Monoclinic RhCo from first principles

The starting structure is that of Co (Fm-3m), with 1/2 of the Co replaced by Rh in one ordered arrangement.

Method
We optimised the atoms and lattice with plane-wave PBEsol in VASP, keeping the symmetry. We then ran r2SCAN (VASP) on the result. For comparison we relaxed it with the machine-learned potential PET-OMat-S.

Computing times, on virtual CPUs of a shared server
Method | k-points | One run
PBEsol (VASP) | 9×15×6 | 3.3 min on 6 CPUs
r2SCAN (VASP) | 9×15×6 | 7.2 min on 12 CPUs
PET-OMat-S | n/a | under 1 s on 1 CPU
One run is the wall time to compute the 6-atom cell from scratch, at fixed geometry with those k-points, plus any analysis of its bands, orbitals and charges, which differs between methods.

The density of states is a broadened average over interpolated bands, and can be 20% or more from the value at the Fermi level itself. Bulk RhCo was computed with parallel spins. At its relaxed geometry under PBEsol, the lower of two antiparallel starts ends within 15 meV per magnetic atom, so the true order is left open.

Structure
Monoclinic, Pm (No. 6), with a = 4.480 Å, b = 2.607 Å, c = 6.252 Å, β = 90.5°
Co 1b (0.156, 1/2, 0.337), 1b (0.833, 1/2, 0.654), 1a (0.679, 0, 0.342)
Rh 1a (0.997, 0, 0.002), 1b (0.501, 1/2, 0.009), 1a (0.334, 0, 0.656)

Properties
Property | Method and value
Formation energy (eV/atom) | PBEsol gives 0.082, PET-OMat-S gives 0.067
Spin moment per atom (μB) | PBEsol gives 0.98, r2SCAN gives 1.32
Volume per atom (Å³) | PBEsol gives 12.17, PET-OMat-S gives 12.70
Bulk modulus (GPa) | PET-OMat-S gives 154
Density of states at E_F (states/eV per atom) | PBEsol gives 1.42, r2SCAN gives 1.07

It has no band gap in PBEsol, and the states at the Fermi level are mainly Co d and Rh d.

Experiment
A sample of this composition has been made, with a cell that fits Fm-3m (Koester and Horn, 1952).

Stability
At 0 K, PET-OMat-S finds no imaginary vibration in a supercell of 48 atoms. In PBEsol it is unstable against its elements.